Relaxed structures from a DFT study of interstitial P in Si2ON2 (Cmc21)

They can include metastable forms and reference structures, such as a clean host or a free molecule. Learned potentials proposed many of the starting structures, and made any amorphous part.

A periodic cell (N64O32PSi64, charge +2, atomic moments summing to 0.6 μB), relaxed in r2SCAN:
161
Lattice="-8.8846 0 9.712 8.8846 0 9.712 -8.8846 11.0019 0" pbc="T T T"
N -6.379 7.557 0.752
Si -2.859 1.915 2.427
Si -1.57 4.674 2.426
Si -6.006 7.416 2.424
Si -7.315 10.161 2.43
O -4.441 7.078 2.69
O -8.882 9.829 2.681
N -1.931 0.676 3.174
N 1.944 0.672 3.175
N -2.516 3.437 3.172
N -6.939 6.171 3.188
N -6.38 8.922 3.179
Si -1.547 0.814 4.845
Si 1.58 0.818 4.849
Si -2.834 3.556 4.848
Si -5.986 3.66 4.799
Si -7.332 6.362 4.847
Si -2.884 9.044 4.85
Si -11.738 9.077 4.849
Si -1.568 6.321 4.854
Si -6.015 9.078 4.851
O 0.015 1.152 5.098
O -4.444 3.789 5.148
O -8.896 6.65 5.111
O -4.443 9.402 5.107
N -2.468 2.058 5.594
N 2.515 2.054 5.597
N -6.726 2.171 5.616
N -6.97 4.812 5.628
N -1.958 4.815 5.608
N -6.375 7.559 5.609
N -2.499 7.556 5.61
N -10.814 10.313 5.605
N -6.951 10.306 5.605
Si -2.894 1.919 7.247
O -4.513 1.607 7.305
Si -6.08 1.943 7.338
Si 2.878 1.923 7.271
Si -10.481 4.715 7.314
Si -7.299 4.745 7.349
Si -1.584 4.658 7.283
Si 1.553 4.658 7.276
Si -11.777 7.436 7.287
Si -2.858 7.413 7.286
Si -5.992 7.451 7.285
Si -10.47 10.176 7.284
Si -7.321 10.182 7.28
Si -1.578 10.16 7.298
O 4.458 1.599 7.505
O -0.016 4.309 7.528
O -4.431 7.101 7.527
O -8.884 4.475 7.599
O -8.895 9.882 7.553
N -6.977 0.682 8.041
N -2.01 0.678 8.037
N 1.951 0.688 8.026
N -2.549 3.425 8.022
N 2.508 3.433 8.024
N -1.936 6.172 8.037
N 1.912 6.177 8.029
N -11.403 8.941 8.035
N -6.378 8.949 8.03
N -2.492 8.923 8.043
N -6.411 3.451 8.056
N -10.857 6.206 8.054
N -6.907 6.222 8.064
Si -7.327 0.822 9.738
Si -1.588 0.831 9.699
Si 1.559 0.833 9.688
Si 7.311 0.824 9.721
Si -11.752 3.584 9.723
Si -6.024 3.59 9.744
Si -2.882 3.58 9.704
Si 2.873 3.583 9.692
Si -10.462 6.344 9.721
Si -1.573 6.325 9.711
Si 1.561 6.33 9.704
Si -7.316 6.354 9.733
Si -14.895 9.07 9.722
Si -11.762 9.083 9.711
Si -6.005 9.087 9.7
Si -2.87 9.073 9.717
O -0.013 1.164 9.93
O -8.889 6.683 9.95
O -8.89 1.17 9.968
O -4.453 3.912 9.959
O 4.442 3.904 9.958
O -0.005 6.656 9.977
O -13.33 9.421 9.969
O -4.439 9.423 9.956
N -6.956 10.319 10.445
N -6.378 2.062 10.463
N -2.514 2.068 10.46
N 2.494 2.069 10.452
N 6.374 2.063 10.463
N -10.819 4.824 10.465
N -6.963 4.828 10.469
N -1.944 4.81 10.459
N 1.938 4.816 10.451
N -11.395 7.577 10.47
N -6.376 7.583 10.471
N -2.512 7.559 10.464
N -15.839 10.308 10.462
N -10.819 10.318 10.462
N -1.932 10.311 10.461
Si -6.016 1.916 12.145
Si -2.884 1.932 12.126
Si 2.896 1.929 12.101
Si -7.324 4.668 12.146
Si -1.576 4.672 12.13
Si 1.56 4.684 12.11
Si -11.757 7.413 12.139
Si -6.007 7.405 12.137
Si -2.872 7.416 12.138
Si -7.307 10.133 12.101
Si -10.459 10.156 12.126
Si -1.565 10.163 12.136
O -4.443 1.593 12.4
O 4.447 1.594 12.404
O -8.891 4.328 12.399
O -0.001 4.335 12.384
O -4.441 7.083 12.402
O -8.879 9.883 12.419
N -1.953 0.677 12.882
N 1.977 0.662 12.861
N -6.379 3.432 12.886
N -2.489 3.427 12.901
N 2.506 3.439 12.875
N -10.819 6.183 12.893
N -6.952 6.181 12.892
N -1.942 6.175 12.896
N -11.384 8.927 12.893
N -6.38 8.922 12.891
N -2.497 8.926 12.889
Si 1.65 0.665 14.492
Si -1.712 0.767 14.547
Si -6.021 3.569 14.563
Si -2.879 3.599 14.565
Si -7.321 6.312 14.566
Si -1.587 6.336 14.569
Si -5.972 9.019 14.555
O 0.013 1.106 14.817
O -4.444 3.892 14.825
O -8.886 6.653 14.827
O -4.428 9.408 14.81
P 0.384 2.796 15.244
N -2.443 2.085 15.333
N -6.956 4.802 15.315
N -1.935 4.818 15.337
N -6.378 7.545 15.32
N -2.513 7.566 15.324
N -10.837 10.295 15.325
N -6.889 10.283 15.339
Si -2.858 1.929 17.019
Si -6.024 7.402 16.999
Si -7.304 10.147 17.022
O -4.456 7.087 17.248
O -8.881 9.842 17.187
N -1.92 0.683 17.746
N -2.479 3.437 17.759
N -6.38 8.921 17.757

A periodic cell (N32O16PSi32, charge +2, atomic moments summing to 0.6 μB), relaxed in r2SCAN:
81
Lattice="8.8846 -5.5009 0 -8.8846 -5.5009 0 0 -5.5009 -9.712" pbc="T T T"
Si 2.897 -12.899 -9.701
Si -7.296 -10.157 -9.699
Si -1.537 -10.165 -9.701
Si -2.838 -7.404 -9.7
O 0.026 -15.324 -9.453
O 4.473 -12.574 -9.508
O 0.025 -9.831 -9.453
O -4.416 -12.57 -9.429
N -2.463 -14.417 -8.975
N 2.533 -14.421 -8.962
N -6.929 -11.671 -8.959
N -1.902 -11.679 -8.959
N 1.981 -11.661 -8.954
N 6.966 -11.667 -8.956
N -2.481 -8.929 -8.964
N 2.511 -8.908 -8.973
Si -1.502 -11.817 -7.294
Si 1.631 -11.833 -7.291
Si -5.982 -9.096 -7.287
Si -2.85 -9.101 -7.289
Si 2.879 -9.038 -7.321
Si 6.055 -9.045 -7.322
Si -1.578 -6.34 -7.29
Si 1.555 -6.31 -7.294
O 4.466 -9.286 -7.086
O 0.063 -12.132 -7.015
O -4.417 -9.461 -7.036
O -0.008 -6.629 -7.01
N -2.421 -13.069 -6.522
N 2.546 -13.077 -6.536
N -6.96 -10.306 -6.521
N -1.877 -10.314 -6.521
N 2.032 -10.317 -6.529
N 6.899 -10.324 -6.531
N -2.491 -7.584 -6.534
N 2.477 -7.559 -6.523
Si -1.472 -10.168 -4.856
Si 1.631 -10.21 -4.886
Si -5.995 -7.49 -4.865
Si -2.835 -7.495 -4.863
Si 2.915 -7.309 -4.9
Si 6.023 -7.316 -4.9
Si -1.582 -4.718 -4.888
Si 1.521 -4.66 -4.855
O 4.47 -6.923 -4.674
O 0.113 -9.79 -4.571
O -4.415 -7.292 -4.574
O -0.065 -4.291 -4.571
P 4.462 -10.055 -4.488
N -1.838 -11.709 -4.107
N 2.058 -11.667 -4.103
N -2.394 -8.954 -4.084
N 2.854 -8.999 -4.13
N 6.09 -9.003 -4.131
N -6.447 -8.944 -4.082
N -1.999 -6.176 -4.102
N 1.895 -6.2 -4.105
Si -2.845 -9.091 -2.428
Si -7.243 -6.329 -2.425
Si -1.586 -6.338 -2.425
Si 1.55 -6.303 -2.416
Si 7.39 -6.308 -2.417
Si 2.893 -3.584 -2.427
Si 2.903 -9.043 -2.306
Si -2.849 -3.547 -2.308
O 0.072 -12.153 -2.208
O -4.419 -9.448 -2.243
O -0.015 -6.656 -2.208
O 4.469 -9.312 -1.968
N -1.897 -10.314 -1.673
N 1.962 -10.302 -1.678
N -6.313 -7.555 -1.68
N -2.517 -7.564 -1.679
N 2.48 -7.538 -1.668
N 6.463 -7.544 -1.668
N -1.911 -4.809 -1.681
N 1.945 -4.806 -1.672
Si -2.853 -7.405 -0.001
Si 1.591 -4.656 0.001
Si 7.347 -4.66 -0.002
Si 2.905 -1.898 0

A periodic cell (N32O16PSi32, charge +3), relaxed in HSE06:
81
Lattice="8.8846 -5.5009 0 -8.8846 -5.5009 0 0 -5.5009 -9.712" pbc="T T T"
O 0.004 -15.957 -9.478
O -4.407 -12.597 -9.427
O 4.419 -12.602 -9.426
O 0.004 -9.805 -9.442
P 0.015 -6.704 -9.21
N -6.925 -11.721 -8.959
N 6.928 -11.723 -8.958
N -2.41 -14.392 -8.926
N 2.416 -14.387 -8.926
N -1.917 -11.663 -8.942
N 1.931 -11.657 -8.942
N -2.485 -8.928 -8.946
N 2.492 -8.921 -8.946
O 0.006 -6.61 -7.501
Si -1.553 -11.803 -7.265
Si 1.565 -11.798 -7.265
Si -2.883 -9.1 -7.278
Si 2.891 -9.095 -7.278
Si -6.024 -9.019 -7.252
Si 6.033 -9.024 -7.252
Si -1.751 -6.293 -7.218
Si 1.759 -6.288 -7.215
O -4.464 -9.395 -7.084
O 4.471 -9.393 -7.083
O 0.006 -12.14 -7.01
N -2.489 -13.04 -6.513
N 2.503 -13.033 -6.514
N -6.947 -10.289 -6.508
N -1.945 -10.301 -6.515
N 1.951 -10.294 -6.516
N 6.954 -10.295 -6.508
N -2.502 -7.582 -6.493
N 2.515 -7.575 -6.493
Si -1.56 -10.145 -4.846
Si 1.569 -10.14 -4.846
Si -6.01 -7.39 -4.842
Si -2.885 -7.409 -4.805
Si 2.898 -7.404 -4.805
Si 6.022 -7.394 -4.842
Si -1.566 -4.648 -4.811
Si 1.574 -4.643 -4.81
O 0.004 -9.795 -4.604
O -4.444 -7.059 -4.592
O 4.457 -7.057 -4.593
O 0.004 -4.326 -4.615
N -1.922 -11.663 -4.101
N 1.936 -11.657 -4.101
N -6.378 -8.905 -4.095
N -2.512 -8.923 -4.09
N 2.52 -8.917 -4.09
N 6.384 -8.912 -4.095
N -1.926 -6.172 -4.096
N 1.939 -6.166 -4.096
Si -2.904 -9.048 -2.434
Si 2.912 -9.043 -2.434
Si -7.296 -6.312 -2.449
Si -1.553 -6.324 -2.42
Si 1.563 -6.32 -2.421
Si 7.306 -6.317 -2.448
Si -2.853 -3.583 -2.428
Si 2.861 -3.578 -2.429
O 0.006 -6.67 -2.162
O 0.006 -12.072 -2.143
O -4.458 -9.376 -2.138
O 4.465 -9.377 -2.137
N -1.983 -10.309 -1.674
N 1.988 -10.303 -1.676
N -6.397 -7.558 -1.667
N -2.491 -7.56 -1.665
N 2.504 -7.554 -1.665
N 6.409 -7.564 -1.666
N -1.926 -4.813 -1.669
N 1.932 -4.808 -1.67
Si -2.828 -7.377 -0.001
Si 2.839 -7.373 -0.001
Si -7.162 -4.652 -0.038
Si -1.551 -4.668 -0.002
Si 1.56 -4.663 -0.002
Si 7.167 -4.659 -0.037
Si -2.948 -1.998 -0.036
Si 2.96 -1.994 -0.037

A periodic cell (N32O16PSi32, charge +2, net moment 1 μB), relaxed in HSE06:
81
Lattice="8.8846 -5.5009 0 -8.8846 -5.5009 0 0 -5.5009 -9.712" pbc="T T T"
Si -2.896 -12.933 -9.686
Si -7.376 -10.244 -9.693
Si -1.597 -10.224 -9.688
Si 7.267 -10.166 -9.68
Si -2.77 -7.491 -9.697
Si 2.869 -7.415 -9.687
O -0.045 -15.404 -9.418
O 4.405 -12.669 -9.424
O -4.462 -12.6 -9.433
O -0.002 -9.978 -9.39
P 4.053 -10.972 -8.962
N 2.415 -14.485 -8.905
N -2.537 -14.437 -8.906
N -6.976 -11.722 -8.917
N -1.983 -11.701 -8.925
N 6.813 -11.663 -8.905
N 2.29 -11.593 -8.911
N -2.474 -8.956 -8.915
N 2.524 -8.96 -8.903
Si -1.533 -11.828 -7.274
O 0.078 -12.137 -7.232
Si 1.645 -11.823 -7.201
Si -6.028 -9.122 -7.227
Si -2.87 -9.113 -7.234
Si 2.846 -9.013 -7.184
Si 6.032 -9.035 -7.215
Si -1.641 -6.329 -7.228
Si 1.503 -6.323 -7.245
O -4.452 -9.456 -7.074
O -0.068 -6.648 -7.054
O 4.434 -9.215 -6.927
N -2.395 -13.066 -6.468
N 2.545 -13.081 -6.497
N -6.988 -10.323 -6.489
N -1.908 -10.331 -6.498
N 1.983 -10.321 -6.477
N 6.88 -10.33 -6.478
N -2.557 -7.584 -6.496
N 2.405 -7.548 -6.463
Si -1.569 -10.175 -4.816
Si 1.569 -10.175 -4.803
Si -6.01 -7.43 -4.803
Si -2.888 -7.433 -4.811
Si 2.862 -7.405 -4.812
Si 6.017 -7.412 -4.82
Si -1.604 -4.675 -4.809
Si 1.533 -4.672 -4.815
O 0.004 -9.849 -4.581
O 4.437 -7.075 -4.63
O -0.033 -4.347 -4.573
O -4.452 -7.104 -4.538
N -1.948 -11.68 -4.058
N 1.925 -11.696 -4.07
N -6.409 -8.938 -4.076
N -2.505 -8.943 -4.07
N 2.511 -8.937 -4.075
N 6.347 -8.934 -4.063
N -1.958 -6.192 -4.067
N 1.925 -6.178 -4.057
Si -2.889 -9.09 -2.405
Si 2.852 -9.13 -2.417
Si -7.342 -6.363 -2.401
Si -1.598 -6.347 -2.398
Si 1.525 -6.333 -2.412
Si 7.302 -6.327 -2.397
Si -2.893 -3.598 -2.401
Si 2.864 -3.587 -2.416
O -4.461 -9.426 -2.156
O -0.023 -12.173 -2.126
O 4.419 -9.384 -2.096
O -0.026 -6.658 -2.116
N 2.438 -7.608 -1.663
N 1.921 -10.354 -1.643
N -1.978 -10.332 -1.63
N -6.417 -7.601 -1.631
N -2.521 -7.586 -1.641
N 6.374 -7.583 -1.644
N -1.96 -4.831 -1.641
N 1.929 -4.829 -1.645
Si 2.775 -7.601 -0.037
Si 1.544 -4.611 -0.013

A periodic cell (N32O16PSi32, charge +1), relaxed in HSE06:
81
Lattice="8.8846 -5.5009 0 -8.8846 -5.5009 0 0 -5.5009 -9.712" pbc="T T T"
Si -2.817 -12.923 -9.709
O 4.434 -12.66 -9.451
O -4.394 -12.633 -9.473
O 0.004 -9.837 -9.485
O 0.005 -15.525 -9.408
P 0.545 -13.354 -9.093
N 2.226 -14.315 -8.984
N -6.849 -11.693 -8.963
N 1.87 -11.728 -8.97
N 2.528 -8.966 -8.978
N -2.49 -8.935 -8.96
N -2.419 -14.422 -8.949
N -1.9 -11.679 -8.928
N 6.883 -11.692 -8.948
O -4.549 -9.345 -7.252
Si -2.948 -9.053 -7.304
Si 2.911 -9.088 -7.295
Si 6.062 -9.076 -7.279
Si -6.125 -9.048 -7.278
Si 1.573 -6.353 -7.3
Si -1.583 -6.346 -7.284
Si -1.624 -11.765 -7.225
Si 1.499 -11.826 -7.226
O 4.486 -9.39 -7.084
O -0.002 -6.699 -7.118
O -0.061 -11.799 -6.789
N -6.996 -10.32 -6.556
N 2.518 -7.574 -6.553
N -2.462 -13.078 -6.518
N 2.434 -13.067 -6.505
N -2.129 -10.301 -6.489
N 2.017 -10.327 -6.537
N 6.973 -10.327 -6.532
N -2.542 -7.563 -6.531
Si 1.554 -10.158 -4.888
Si -1.599 -10.147 -4.86
Si -2.889 -7.412 -4.852
Si 2.889 -7.421 -4.882
Si 6.03 -7.418 -4.85
Si -1.57 -4.669 -4.855
Si 1.561 -4.666 -4.868
Si -6.03 -7.409 -4.847
O -0.018 -9.803 -4.682
O -4.462 -7.09 -4.619
O 4.456 -7.103 -4.627
O -0.001 -4.35 -4.59
N -1.938 -11.668 -4.099
N 1.916 -11.671 -4.116
N -6.383 -8.933 -4.114
N -2.502 -8.909 -4.083
N 2.496 -8.929 -4.128
N 6.395 -8.928 -4.099
N -1.967 -6.17 -4.107
N 1.967 -6.171 -4.144
Si 2.891 -9.084 -2.476
Si -7.315 -6.348 -2.454
Si 1.583 -6.32 -2.486
Si -2.855 -9.069 -2.419
Si -1.563 -6.324 -2.447
Si 7.317 -6.332 -2.436
Si -2.864 -3.589 -2.434
Si 2.893 -3.582 -2.448
O 0.016 -6.624 -2.27
O 0.004 -12.153 -2.161
O -4.427 -9.394 -2.17
O 4.447 -9.422 -2.183
N 2.562 -7.543 -1.754
N -1.936 -10.325 -1.67
N 1.954 -10.324 -1.707
N -6.373 -7.575 -1.687
N -2.456 -7.569 -1.663
N 6.382 -7.573 -1.681
N -1.943 -4.827 -1.667
N 1.968 -4.831 -1.69
Si 2.905 -7.38 -0.105
Si -7.31 -4.782 -0.066
Si -1.571 -4.668 -0.001
Si 7.275 -4.717 -0.002
Si 1.558 -4.644 -0.04
Si 2.929 -1.956 -0.022
Si -2.86 -1.944 -0.013

A periodic cell (N32O16PSi32, net moment 1 μB), relaxed in HSE06:
81
Lattice="8.8846 -5.5009 0 -8.8846 -5.5009 0 0 -5.5009 -9.712" pbc="T T T"
O -4.503 -12.51 -9.578
O 4.504 -12.509 -9.58
O -0.001 -9.91 -9.455
P -0.001 -14.669 -9.438
N -6.929 -11.71 -8.978
N -1.956 -11.749 -8.968
N 1.957 -11.747 -8.968
N 6.93 -11.713 -8.979
N -6.067 -8.981 -8.979
N -2.513 -8.982 -8.97
N 2.511 -8.979 -8.97
N 6.065 -8.984 -8.979
O -0.005 -14.269 -7.972
Si -1.567 -11.86 -7.289
Si 1.568 -11.857 -7.289
Si -5.95 -9.09 -7.268
Si -2.853 -9.099 -7.281
Si 2.852 -9.096 -7.281
Si 5.949 -9.091 -7.269
Si -1.579 -6.328 -7.306
Si 1.578 -6.326 -7.306
O -0.001 -6.609 -7.076
O 0.001 -11.996 -6.954
O -4.4 -9.397 -6.922
O 4.398 -9.394 -6.921
N -2.466 -7.589 -6.55
N -2.5 -13.092 -6.545
N 2.502 -13.09 -6.545
N -6.865 -10.355 -6.544
N 6.862 -10.358 -6.543
N -1.956 -10.348 -6.545
N 1.955 -10.346 -6.544
N 2.465 -7.586 -6.549
Si -1.567 -10.196 -4.883
Si 1.567 -10.194 -4.883
Si -6.024 -7.447 -4.875
Si -2.876 -7.444 -4.887
Si 2.876 -7.441 -4.887
Si 6.024 -7.449 -4.876
Si -1.579 -4.71 -4.894
Si 1.577 -4.708 -4.894
O -0.001 -4.422 -4.684
O 0 -9.854 -4.624
O -4.449 -7.138 -4.633
O 4.45 -7.136 -4.634
N -1.937 -11.708 -4.128
N 1.939 -11.705 -4.127
N -2.504 -8.955 -4.133
N 2.503 -8.952 -4.133
N -6.438 -8.946 -4.122
N 6.434 -8.949 -4.122
N -1.963 -6.207 -4.115
N 1.964 -6.205 -4.114
Si -2.943 -9.092 -2.487
Si 2.941 -9.09 -2.486
Si -7.299 -6.338 -2.456
Si 7.298 -6.34 -2.457
Si -2.798 -3.615 -2.456
Si 2.796 -3.613 -2.456
Si -1.572 -6.385 -2.45
Si 1.571 -6.382 -2.45
O 0 -11.995 -2.186
O -4.512 -9.373 -2.238
O 4.509 -9.373 -2.235
O 0 -6.725 -2.233
N -2.139 -10.393 -1.715
N 2.135 -10.39 -1.715
N -6.489 -7.634 -1.681
N -2.512 -7.617 -1.688
N 2.512 -7.614 -1.688
N 6.489 -7.637 -1.682
N -1.924 -4.878 -1.681
N 1.922 -4.875 -1.681
Si -2.951 -7.434 -0.028
Si 2.951 -7.432 -0.028
Si -7.001 -4.687 -0.047
Si -1.573 -4.732 -0.003
Si 1.572 -4.73 -0.003
Si 7 -4.689 -0.048
Si -2.837 -1.974 -0.033
Si 2.837 -1.972 -0.033

A periodic cell (N32O16PSi32, charge -1), relaxed in HSE06:
81
Lattice="8.8846 -5.5009 0 -8.8846 -5.5009 0 0 -5.5009 -9.712" pbc="T T T"
Si -1.577 -10.219 -9.705
O 4.474 -12.516 -9.553
P 0.027 -14.394 -9.518
O -4.483 -12.524 -9.545
O 0.003 -9.894 -9.468
N 1.925 -11.762 -8.977
N -6.951 -11.73 -8.988
N -1.942 -11.736 -8.955
N 6.941 -11.706 -8.976
N -6.066 -9.021 -9
N -2.522 -8.967 -8.966
N 2.528 -8.992 -8.978
N 6.091 -8.995 -8.978
O 0.094 -13.868 -8.041
Si -1.556 -11.875 -7.274
Si 1.492 -11.939 -7.306
Si -5.979 -9.109 -7.295
Si -2.878 -9.098 -7.279
Si 2.859 -9.137 -7.287
Si 5.962 -9.096 -7.279
Si 1.572 -6.359 -7.318
Si -1.576 -6.337 -7.309
O -0.004 -6.646 -7.059
O -4.427 -9.388 -6.922
O 4.414 -9.409 -6.922
O -0.028 -11.859 -6.76
N -6.889 -10.377 -6.559
N 1.978 -10.398 -6.566
N 6.9 -10.348 -6.552
N 2.466 -7.617 -6.556
N -2.504 -13.1 -6.536
N 2.477 -13.123 -6.543
N -2.007 -10.354 -6.539
N -2.48 -7.586 -6.545
Si -1.572 -10.199 -4.891
Si 1.564 -10.227 -4.913
Si -6.03 -7.466 -4.884
Si 2.869 -7.472 -4.892
Si -2.878 -7.448 -4.879
Si 6.021 -7.449 -4.87
Si -1.573 -4.705 -4.892
Si 1.582 -4.725 -4.9
O 0.007 -4.427 -4.67
O -0.001 -9.861 -4.642
O 4.442 -7.158 -4.636
O -4.455 -7.149 -4.639
N -1.955 -11.7 -4.115
N 1.934 -11.728 -4.13
N -6.417 -8.972 -4.124
N 2.494 -8.982 -4.142
N -2.488 -8.95 -4.119
N 6.438 -8.948 -4.114
N -1.978 -6.196 -4.114
N 1.966 -6.222 -4.125
Si -2.902 -9.1 -2.461
Si 2.911 -9.119 -2.483
Si -7.3 -6.364 -2.457
Si 1.58 -6.389 -2.456
Si 2.832 -3.63 -2.456
Si -1.581 -6.371 -2.447
Si 7.303 -6.344 -2.445
Si -2.822 -3.612 -2.448
O 4.488 -9.412 -2.251
O -0.002 -6.681 -2.273
O 0 -12.104 -2.207
O -4.476 -9.417 -2.239
N -2.047 -10.375 -1.697
N 2.077 -10.403 -1.717
N -6.442 -7.642 -1.687
N -2.533 -7.595 -1.693
N 2.532 -7.617 -1.709
N 6.441 -7.621 -1.679
N -1.932 -4.864 -1.671
N 1.939 -4.883 -1.683
Si 2.922 -7.463 -0.028
Si -2.924 -7.445 -0.013
Si -7.137 -4.676 -0.038
Si 1.578 -4.739 -0.004
Si 7.16 -4.65 -0.014
Si 2.853 -1.969 -0.026
Si -2.857 -1.946 -0.02

A periodic cell (N32O16PSi32, charge -2, net moment 1 μB), relaxed in HSE06:
81
Lattice="8.8846 -5.5009 0 -8.8846 -5.5009 0 0 -5.5009 -9.712" pbc="T T T"
Si -1.376 -15.569 -9.655
Si 1.407 -15.569 -9.655
Si -1.574 -10.21 -9.706
Si 1.606 -10.209 -9.706
O -4.434 -12.623 -9.512
O 4.467 -12.624 -9.51
O 0.016 -9.931 -9.482
N -6.925 -11.692 -8.985
N 6.957 -11.692 -8.985
N -2.47 -8.947 -8.955
N 2.502 -8.947 -8.956
N -1.991 -11.696 -8.94
N 2.023 -11.696 -8.94
N -6.257 -8.988 -8.931
N 6.288 -8.988 -8.931
O 0.017 -15.773 -8.599
Si -1.564 -11.862 -7.29
Si 1.595 -11.862 -7.291
Si -5.958 -9.117 -7.276
Si -2.828 -9.085 -7.28
Si 2.859 -9.085 -7.28
Si 5.989 -9.117 -7.276
Si -1.507 -6.325 -7.334
Si 1.536 -6.324 -7.335
O 0.016 -12.171 -7.069
O -4.388 -9.41 -6.963
O 4.418 -9.409 -6.962
O 0.015 -6.774 -6.927
N -2.468 -13.106 -6.523
N 2.5 -13.106 -6.522
N -6.875 -10.361 -6.523
N 6.906 -10.361 -6.523
N -1.913 -10.346 -6.529
N 1.944 -10.346 -6.53
N -2.464 -7.576 -6.546
N 2.494 -7.575 -6.546
Si -1.556 -10.2 -4.853
Si 1.588 -10.2 -4.853
Si -6.024 -7.455 -4.855
Si -2.868 -7.454 -4.883
Si 2.899 -7.454 -4.884
Si 6.056 -7.456 -4.856
Si -1.568 -4.715 -4.878
Si 1.6 -4.715 -4.878
O 0.016 -4.435 -4.663
O 0.016 -9.881 -4.609
O -4.446 -7.163 -4.634
O 4.478 -7.164 -4.635
N -1.926 -11.709 -4.101
N 1.957 -11.709 -4.101
N -6.42 -8.951 -4.097
N -2.475 -8.954 -4.108
N 2.506 -8.954 -4.108
N 6.451 -8.952 -4.096
N -2.009 -6.19 -4.109
N 2.041 -6.19 -4.109
Si -1.592 -6.346 -2.455
Si 1.623 -6.346 -2.455
Si -2.855 -9.129 -2.424
Si 2.886 -9.129 -2.423
O 0.016 -6.507 -2.433
Si -7.282 -6.333 -2.408
Si 7.313 -6.333 -2.408
Si -2.837 -3.601 -2.432
Si 2.868 -3.601 -2.432
O 0.015 -12.13 -2.193
O -4.445 -9.411 -2.241
O 4.476 -9.411 -2.241
N -6.404 -7.618 -1.672
N -2.526 -7.582 -1.702
N 2.558 -7.581 -1.702
N 6.436 -7.619 -1.672
N -1.952 -4.856 -1.661
N 1.983 -4.856 -1.661
N -2.028 -10.396 -1.648
N 2.059 -10.396 -1.648
P 0.016 -8.483 -0.605
Si -2.861 -7.481 0
Si 2.893 -7.481 0
Si -2.837 -1.915 -0.004
Si 2.87 -1.915 -0.004

A periodic cell (N32O16PSi32, charge -3), relaxed in HSE06:
81
Lattice="8.8846 -5.5009 0 -8.8846 -5.5009 0 0 -5.5009 -9.712" pbc="T T T"
Si -2.934 -12.958 -9.696
Si 2.936 -12.958 -9.696
Si -1.583 -10.207 -9.684
Si 1.586 -10.207 -9.685
Si -2.806 -7.405 -9.703
Si 2.809 -7.405 -9.702
Si -1.38 -15.588 -9.619
Si 1.383 -15.589 -9.62
O -4.496 -12.555 -9.499
O 4.499 -12.557 -9.503
O 0.002 -9.931 -9.445
N -7.041 -11.716 -8.989
N 7.041 -11.714 -8.988
N -6.248 -8.962 -8.976
N 6.25 -8.963 -8.975
N -2.476 -8.943 -8.953
N 2.479 -8.943 -8.954
N -1.982 -11.713 -8.938
N 1.985 -11.713 -8.937
P 0.002 -15.274 -7.831
Si -1.584 -11.84 -7.269
Si 1.587 -11.84 -7.269
Si -5.988 -9.107 -7.28
Si 5.99 -9.108 -7.28
Si -2.826 -9.026 -7.269
Si 2.828 -9.025 -7.269
Si -1.399 -6.221 -7.308
Si 1.399 -6.219 -7.309
O 0.001 -12.038 -7.023
O -4.397 -9.31 -7.03
O 4.398 -9.31 -7.029
O 0 -6.979 -6.814
N -2.469 -13.097 -6.508
N 2.472 -13.097 -6.507
N -1.972 -10.331 -6.515
N 1.974 -10.33 -6.515
N -2.452 -7.538 -6.539
N 2.454 -7.537 -6.539
N -6.652 -10.432 -6.399
N 6.656 -10.431 -6.399
Si -2.859 -7.431 -4.887
Si 2.862 -7.43 -4.887
Si -1.582 -10.178 -4.846
Si 1.585 -10.178 -4.846
Si -6.033 -7.442 -4.84
Si 6.036 -7.442 -4.841
Si -1.607 -4.721 -4.843
Si 1.61 -4.722 -4.844
O 0.002 -4.475 -4.682
O 0.002 -9.881 -4.624
O -4.45 -7.158 -4.62
O 4.453 -7.158 -4.62
N -1.96 -11.682 -4.086
N 1.963 -11.682 -4.085
N -6.466 -8.924 -4.064
N -2.491 -8.935 -4.083
N 2.494 -8.934 -4.085
N 6.468 -8.924 -4.064
N -1.975 -6.207 -4.046
N 1.977 -6.207 -4.046
Si -2.894 -9.12 -2.401
Si 2.896 -9.119 -2.402
Si -1.582 -6.374 -2.396
Si 1.583 -6.374 -2.395
Si -7.289 -6.287 -2.39
Si 7.293 -6.287 -2.391
Si -2.812 -3.583 -2.41
Si 2.814 -3.583 -2.41
O 0.002 -12.067 -2.225
O -4.495 -9.359 -2.236
O 4.496 -9.357 -2.235
O 0.001 -6.668 -2.172
N -6.462 -7.609 -1.654
N -2.521 -7.595 -1.651
N 2.522 -7.595 -1.65
N 6.466 -7.609 -1.654
N -2.129 -10.391 -1.608
N 2.132 -10.391 -1.608
N -1.936 -4.855 -1.645
N 1.938 -4.855 -1.646
O 0.001 -9.58 -0.75
